Relaxed structures: PtPdAl

In PtPdAl, one Al atom in 8 was replaced by Si, Zn or Hg. All runs used one cell of 24 atoms, in which the atoms and the lattice relaxed.

PtPdAl (Pnma), relaxed in SG4 (VASP):
{"group": "Pnma", "cell": {"a": 5.374, "b": 4.066, "c": 7.824}, "sites": [["Al", "4c", 0.1861, 0.25, 0.3986], ["Pd", "4c", 0.1631, 0.25, 0.0681], ["Pt", "4c", 0.0431, 0.25, 0.7155]]}

PtPdAl (Pnma), relaxed in HSE06 (our DFT code):
{"group": "Pnma", "cell": {"a": 5.413, "b": 4.071, "c": 7.845}, "sites": [["Al", "4c", 0.1898, 0.75, 0.3979], ["Pd", "4c", 0.1625, 0.75, 0.0678], ["Pt", "4c", 0.0401, 0.75, 0.7122]]}

Si substituting for Al in PtPdAl (Pnma), 1 in 8, relaxed in r2SCAN (our DFT code):
24
Lattice="-5.4145 4.0651 0.0204 5.4145 4.0651 -0.0204 0.0296 -4.0651 -7.8604" pbc="T T T"
Pd -0.866 -1.04 -7.355
Pd -0.866 3.072 -7.355
Al 1.669 -1.046 -7.026
Al 1.669 3.078 -7.026
Pt 2.971 1.016 -6.253
Pt -2.425 1.016 -6.179
Pt -5.137 1.016 -5.59
Pt 0.264 1.016 -5.606
Al -0.994 -1.016 -4.747
Al -0.994 3.049 -4.747
Pd 1.875 3.047 -4.456
Pd -3.539 3.051 -4.436
Pd 3.58 1.016 -3.415
Pd -1.79 1.016 -3.342
Al 1.042 1.016 -3.147
Al 1.039 5.081 -3.148
Pt 5.22 3.017 -2.315
Pt -0.194 3.081 -2.294
Pt -2.904 2.984 -1.595
Pt 2.511 3.113 -1.615
Si -1.704 1.016 -0.761
Al -1.71 5.081 -0.81
Pd 0.797 1.016 -0.592
Pd 0.841 5.081 -0.517

Si substituting for Al in PtPdAl (Pnma), 1 in 8, relaxed in PBEsol (our DFT code):
24
Lattice="-5.3857 4.0545 0.0204 5.3857 4.0545 -0.0204 0.0296 -4.0545 -7.8237" pbc="T T T"
Pd -0.872 -1.038 -7.32
Pd -0.872 3.066 -7.32
Al 1.663 -1.042 -7
Al 1.663 3.07 -7
Pt 2.954 1.014 -6.207
Pt -2.413 1.014 -6.131
Pt -5.112 1.014 -5.578
Pt 0.262 1.014 -5.596
Al -0.992 -1.013 -4.721
Al -0.992 3.04 -4.721
Pd -3.533 3.043 -4.417
Pd 1.853 3.038 -4.437
Pd 3.572 1.014 -3.4
Pd -1.772 1.014 -3.322
Al 1.038 1.014 -3.132
Al 1.037 5.068 -3.133
Pt 5.189 3.011 -2.284
Pt -0.196 3.071 -2.264
Pt -2.89 2.984 -1.608
Pt 2.495 3.098 -1.628
Si -1.693 1.014 -0.76
Al -1.692 5.068 -0.802
Pd 0.804 1.014 -0.586
Pd 0.855 5.068 -0.517

Si substituting for Al in PtPdAl (Pnma), 1 in 8, relaxed in SG4 (VASP):
24
Lattice="-5.377 4.0549 0.0205 5.377 4.0549 -0.0205 0.0296 -4.0549 -7.8164" pbc="T T T"
Pd -0.874 -1.039 -7.313
Pd -0.874 3.066 -7.313
Al 1.665 -1.043 -6.996
Al 1.665 3.07 -6.996
Pt 2.951 1.014 -6.194
Pt -2.406 1.014 -6.118
Pt -5.102 1.014 -5.58
Pt 0.264 1.014 -5.598
Al -0.986 -1.013 -4.715
Al -0.986 3.04 -4.715
Pd -3.53 3.044 -4.413
Pd 1.847 3.039 -4.434
Pd 3.569 1.014 -3.396
Pd -1.767 1.014 -3.317
Al 1.032 1.014 -3.13
Al 1.03 5.069 -3.132
Pt 5.178 3.012 -2.275
Pt -0.199 3.07 -2.254
Pt -2.888 2.987 -1.614
Pt 2.489 3.096 -1.634
Si -1.695 1.014 -0.76
Al -1.692 5.069 -0.799
Pd 0.805 1.014 -0.585
Pd 0.861 5.069 -0.518

Si substituting for Al in PtPdAl (Pnma), 1 in 8, relaxed in HSE06 (our DFT code):
24
Lattice="-5.4217 4.0516 0.0195 5.4217 4.0516 -0.0195 0.0283 -4.0516 -7.8445" pbc="T T T"
Pd -0.872 -1.04 -7.34
Pd -0.872 3.066 -7.34
Al 1.654 -1.039 -7.006
Al 1.654 3.065 -7.006
Pt -2.438 1.013 -6.176
Pt 2.967 1.013 -6.249
Pt -5.154 1.013 -5.571
Pt 0.253 1.013 -5.587
Al -1.02 -1.014 -4.743
Al -1.02 3.039 -4.743
Pd -3.555 3.041 -4.427
Pd 1.866 3.036 -4.447
Pd 3.59 1.013 -3.407
Pd -1.787 1.013 -3.342
Al 1.061 1.013 -3.133
Al 1.061 5.064 -3.131
Pt 5.232 3.011 -2.314
Pt -0.19 3.067 -2.294
Pt -2.901 2.969 -1.585
Pt 2.521 3.108 -1.604
Si -1.678 1.013 -0.773
Al -1.691 5.064 -0.815
Pd 0.814 1.013 -0.586
Pd 0.845 5.064 -0.514

Zn substituting for Al in PtPdAl (Pnma), 1 in 8, relaxed in r2SCAN (our DFT code):
24
Lattice="-5.4098 4.0797 0.0082 5.4098 4.0797 -0.0082 0.0118 -4.0797 -7.8574" pbc="T T T"
Pd -0.851 -1.012 -7.31
Pd -0.851 3.052 -7.31
Al 1.733 -1.011 -7.083
Al 1.733 3.051 -7.083
Pt -2.478 1.02 -6.171
Pt 2.934 1.02 -6.164
Pt -5.182 1.02 -5.596
Pt 0.232 1.02 -5.601
Al -0.996 -1.019 -4.721
Al -0.996 3.058 -4.721
Pd -3.575 3.06 -4.463
Pd 1.835 3.059 -4.471
Pd -1.83 1.02 -3.404
Pd 3.582 1.02 -3.412
Al 1.014 1.02 -3.109
Al 1.01 5.1 -3.131
Pt 5.178 3.052 -2.257
Pt -0.232 3.067 -2.249
Pt 2.467 3.029 -1.705
Pt -2.942 3.09 -1.697
Zn -1.703 1.02 -0.796
Al -1.704 5.1 -0.785
Pd 0.892 1.02 -0.512
Pd 0.874 5.1 -0.54

Zn substituting for Al in PtPdAl (Pnma), 1 in 8, relaxed in PBEsol (our DFT code):
24
Lattice="-5.381 4.0671 0.0065 5.381 4.0671 -0.0065 0.0093 -4.0671 -7.8232" pbc="T T T"
Pd -0.858 -1.01 -7.277
Pd -0.858 3.044 -7.277
Al 1.716 -1.009 -7.052
Al 1.716 3.042 -7.052
Pt -2.464 1.017 -6.13
Pt 2.921 1.017 -6.124
Pt -5.153 1.017 -5.589
Pt 0.232 1.017 -5.595
Al -0.997 -1.016 -4.699
Al -0.997 3.049 -4.699
Pd 1.815 3.05 -4.453
Pd -3.567 3.051 -4.446
Pd -1.811 1.017 -3.386
Pd 3.571 1.017 -3.392
Al 1.011 1.017 -3.1
Al 1.008 5.084 -3.118
Pt 5.149 3.044 -2.23
Pt -0.232 3.057 -2.223
Pt 2.454 3.024 -1.709
Pt -2.927 3.077 -1.703
Zn -1.694 1.017 -0.79
Al -1.691 5.084 -0.781
Pd 0.893 1.017 -0.514
Pd 0.877 5.084 -0.539

Zn substituting for Al in PtPdAl (Pnma), 1 in 8, relaxed in SG4 (VASP):
24
Lattice="-5.3739 4.067 0.0055 5.3739 4.067 -0.0055 0.0079 -4.067 -7.8184" pbc="T T T"
Pd -0.859 -1.01 -7.272
Pd -0.859 3.043 -7.272
Al 1.716 -1.008 -7.047
Al 1.716 3.042 -7.047
Pt -2.459 1.017 -6.122
Pt 2.918 1.017 -6.113
Pt -5.144 1.017 -5.591
Pt 0.233 1.017 -5.596
Al -0.993 -1.016 -4.696
Al -0.993 3.049 -4.696
Pd 1.809 3.05 -4.45
Pd -3.565 3.051 -4.445
Pd -1.808 1.017 -3.385
Pd 3.567 1.017 -3.388
Al 1.005 1.017 -3.099
Al 1.002 5.084 -3.117
Pt 5.139 3.044 -2.222
Pt -0.235 3.056 -2.217
Pt 2.447 3.023 -1.714
Pt -2.927 3.077 -1.708
Zn -1.695 1.017 -0.79
Al -1.692 5.084 -0.781
Pd 0.894 1.017 -0.514
Pd 0.878 5.084 -0.539

Zn substituting for Al in PtPdAl (Pnma), 1 in 8, relaxed in HSE06 (our DFT code):
24
Lattice="-5.4143 4.0769 0.0031 5.4143 4.0769 -0.0031 0.0045 -4.0769 -7.8406" pbc="T T T"
Pd -0.866 -1.004 -7.289
Pd -0.866 3.043 -7.289
Al 1.713 -1.008 -7.068
Al 1.713 3.047 -7.068
Pt -2.502 1.019 -6.164
Pt 2.915 1.019 -6.145
Pt -5.206 1.019 -5.584
Pt 0.212 1.019 -5.583
Al -1.022 -1.018 -4.711
Al -1.022 3.057 -4.711
Pd -3.597 3.058 -4.459
Pd 1.818 3.057 -4.462
Pd -1.827 1.019 -3.406
Pd 3.594 1.019 -3.402
Al 1.03 1.019 -3.098
Al 1.027 5.096 -3.122
Pt 5.193 3.05 -2.25
Pt -0.221 3.065 -2.247
Pt 2.479 3.019 -1.701
Pt -2.936 3.096 -1.698
Zn -1.687 1.019 -0.799
Al -1.684 5.096 -0.788
Pd 0.908 1.019 -0.506
Pd 0.888 5.096 -0.539

Hg substituting for Al in PtPdAl (Pnma), 1 in 8, relaxed in r2SCAN (our DFT code):
24
Lattice="-5.4463 4.0963 -0.0216 5.4463 4.0963 0.0216 -0.0312 -4.0963 -7.9532" pbc="T T T"
Pd -0.82 -0.963 -7.329
Pd -0.82 3.011 -7.329
Al 1.752 -0.997 -7.167
Al 1.752 3.045 -7.167
Pt -2.529 1.024 -6.272
Pt 2.916 1.024 -6.152
Pt -5.246 1.024 -5.672
Pt 0.214 1.024 -5.632
Al -1.029 -1.031 -4.773
Al -1.029 3.079 -4.773
Pd -3.634 3.066 -4.559
Pd 1.812 3.078 -4.537
Pd -1.882 1.024 -3.539
Pd 3.568 1.024 -3.452
Al 0.986 5.12 -3.18
Al 0.986 1.024 -3.117
Pt 5.163 3.032 -2.277
Pt -0.283 3.113 -2.298
Pt 2.401 2.967 -1.782
Pt -3.045 3.178 -1.803
Hg -1.705 1.024 -0.826
Al -1.725 5.12 -0.808
Pd 0.847 5.12 -0.559
Pd 0.976 1.024 -0.436

Hg substituting for Al in PtPdAl (Pnma), 1 in 8, relaxed in PBEsol (our DFT code):
24
Lattice="-5.4151 4.0824 -0.0296 5.4151 4.0824 0.0296 -0.0428 -4.0824 -7.9138" pbc="T T T"
Pd -0.834 -0.963 -7.296
Pd -0.834 3.004 -7.296
Al 1.73 -0.99 -7.13
Al 1.73 3.032 -7.13
Pt -2.52 1.021 -6.229
Pt 2.902 1.021 -6.101
Pt -5.218 1.021 -5.668
Pt 0.208 1.021 -5.628
Al -1.033 -1.028 -4.75
Al -1.033 3.07 -4.75
Pd -3.63 3.057 -4.544
Pd 1.786 3.067 -4.514
Pd -1.865 1.021 -3.518
Pd 3.552 1.021 -3.419
Al 0.982 5.103 -3.161
Al 0.974 1.021 -3.106
Pt -0.287 3.097 -2.269
Pt 5.128 3.026 -2.239
Pt 2.385 2.967 -1.782
Pt -3.03 3.156 -1.812
Hg -1.703 1.021 -0.817
Al -1.717 5.103 -0.805
Pd 0.841 5.103 -0.558
Pd 0.972 1.021 -0.443

Hg substituting for Al in PtPdAl (Pnma), 1 in 8, relaxed in SG4 (VASP):
24
Lattice="-5.4085 4.0825 -0.0335 5.4085 4.0825 0.0335 -0.0485 -4.0825 -7.9116" pbc="T T T"
Pd -0.837 -0.962 -7.292
Pd -0.837 3.004 -7.292
Al 1.73 -0.989 -7.129
Al 1.73 3.031 -7.129
Pt -2.518 1.021 -6.225
Pt 2.899 1.021 -6.088
Pt -5.211 1.021 -5.675
Pt 0.207 1.021 -5.631
Al -1.032 -1.029 -4.747
Al -1.032 3.07 -4.747
Pd -3.631 3.057 -4.547
Pd 1.777 3.067 -4.513
Pd -1.865 1.021 -3.519
Pd 3.546 1.021 -3.413
Al 0.973 5.103 -3.16
Al 0.965 1.021 -3.107
Pt -0.293 3.098 -2.263
Pt 5.116 3.026 -2.23
Pt 2.376 2.968 -1.788
Pt -3.033 3.156 -1.821
Hg -1.704 1.021 -0.815
Al -1.72 5.103 -0.806
Pd 0.838 5.103 -0.558
Pd 0.975 1.021 -0.443

Hg substituting for Al in PtPdAl (Pnma), 1 in 8, relaxed in HSE06 (our DFT code):
24
Lattice="-5.4483 4.0954 -0.0201 5.4483 4.0954 0.0201 -0.0291 -4.0954 -7.9268" pbc="T T T"
Pd -0.836 -0.957 -7.306
Pd -0.836 3.005 -7.306
Al 1.731 -0.997 -7.141
Al 1.731 3.044 -7.141
Pt -2.547 1.024 -6.251
Pt 2.9 1.024 -6.136
Pt 0.2 1.024 -5.611
Pt 0.184 5.119 -5.632
Al -1.048 -1.03 -4.759
Al -1.048 3.078 -4.759
Pd -3.65 3.065 -4.541
Pd 1.799 3.078 -4.521
Pd -1.874 1.024 -3.529
Pd 3.59 1.024 -3.443
Al 1.006 5.119 -3.168
Al 1.014 1.024 -3.105
Pt 5.188 3.036 -2.273
Pt -0.261 3.107 -2.293
Pt 2.425 2.961 -1.771
Pt -3.023 3.183 -1.791
Hg -1.694 1.024 -0.823
Al -1.703 5.119 -0.806
Pd 0.866 5.119 -0.557
Pd 0.985 1.024 -0.439
